Crystal record: AgAuTa2S6 (C2/m)

This crystal was derived from AgTaS3 (Cmc21) by replacing 50% of the Ag by Au in an ordered pattern.

Method
The geometry is from r2SCAN (VASP, 450 eV cutoff) under symmetry constraints. Single-point runs followed with the hybrid HSE06 (VASP). Values from PBEsol (VASP) and the machine-learned potential MACE-MPA-0 follow a separate relaxation.

Computing times, on virtual CPUs of a shared Intel Xeon server
Method | k-points | One run
r2SCAN (VASP) | 9×9×4 | 3.9 min on 4 CPUs
PBEsol (VASP) | 9×9×4 | 2.8 min on 2 CPUs
OFR2 (VASP) | 9×9×4 | 2 min on 6 CPUs
HSE06 (VASP) | 5×5×2 | 17 min on 16 CPUs
MACE-MPA-0 | n/a | under 1 s on 1 CPU
One run is the wall time to compute the 10-atom cell from scratch, at fixed geometry with those k-points, plus any analysis of its bands, orbitals and charges, which differs between methods.

The formation energy's elemental references include the S8 molecule.

Structure
The crystal is monoclinic, C2/m (No. 12), with a = 14.280 Å, b = 3.390 Å, c = 7.714 Å, β = 92.0°. Its sites are S 4i (0.1012, 0, 0.244), 4i (0.3237, 0, 0.077), 4i (0.3263, 0, 0.434); Au 2a (0, 0, 0); Ag 2c (0, 0, 1/2); Ta 4i (0.7361, 0, 0.249). Ta has 8 S at 2.51 to 2.64 Å.

Properties
Property | Method and value
Band gap (eV) | r2SCAN gives 0.15, HSE06 gives 0.55, PBEsol gives 0.00
Formation energy (eV/atom) | r2SCAN gives −0.774, PBEsol gives −0.719, MACE-MPA-0 gives −0.582
Volume per atom (Å³) | r2SCAN gives 18.66, PBEsol gives 17.93, MACE-MPA-0 gives 19.01
Bulk modulus (GPa) | MACE-MPA-0 gives 79

Stability
At 0 K, MACE-MPA-0 finds a vibration that is very soft or unstable. Its r2SCAN energy of mixing from AgTaS3 and AuTaS3 in the Cmcm structure is −5 meV/atom.